Monoclinic Al7InSb7As from first principles

Al7InSb7As was modelled from In8P7As (Fmm2; itself made from InP by substitution) by replacing P by Sb, then replacing 87.5% of the In by Al in an ordered pattern.

Method
VASP relaxed the cell in PBEsol, with PBE PAW potentials (Al, As, In_d, Sb), a 450 eV cutoff, Gaussian smearing of 0.02 eV. That geometry also served for the hybrid PBEsol0 (VASP). A copy was also relaxed with the machine-learned potential PET-OMAD-S.

Computing times, on virtual CPUs of a shared server
Method | k-points | One run
PBEsol (VASP) | 4×4×4 | 3.6 min on 2 CPUs
LAK (VASP) | 4×4×4 | 8.2 min on 4 CPUs
PBEsol0 (VASP) | 2×2×2 | 7.2 min on 4 CPUs
PET-OMAD-S | n/a | under 1 s on 1 CPU
One run is the wall time to compute the 16-atom cell from scratch, at fixed geometry with those k-points, plus any analysis of its bands, orbitals and charges, which differs between methods.

Structure
data_Al7InSb7As
_symmetry_space_group_name_H-M 'Cm'
_symmetry_Int_Tables_number 8
_cell_length_a 8.705
_cell_length_b 17.386
_cell_length_c 7.524
_cell_angle_alpha 90
_cell_angle_beta 125.24
_cell_angle_gamma 90
loop_
_atom_site_label
_atom_site_fract_x
_atom_site_fract_y
_atom_site_fract_z
Sb1 0.1234 0.2541 0.2471
Sb2 0.1205 0.1295 0.7427
Sb3 0.1206 0 0.2614
Sb4 0.125 0.3787 0.7485
As1 0.6407 0 0.2615
Al1 0.2482 0.253 0.996
Al2 0.2461 0.3823 0.4913
Al3 0.7449 0 0.0147
Al4 0.2504 0.1281 0.4994
In1 0.2667 0 0.0125

Stability
At 0 K, PET-OMAD-S finds no imaginary vibration in a supercell of 32 atoms.

Properties
Property | Method and value
Band gap (eV) | PBEsol gives 1.00, PBEsol0 gives 2.36
Formation energy (eV/atom) | PBEsol gives −0.134, PET-OMAD-S gives −0.139
Volume per atom (Å³) | PBEsol gives 29.06, PET-OMAD-S gives 28.88
Bulk modulus (GPa) | PET-OMAD-S gives 51
Harmonic-mean hole mass (m_e) | PBEsol gives 0.16

In PBEsol the gap is nearly direct; the valence edge is mainly Sb p; the conduction edge is mainly Al s, In s and Sb s.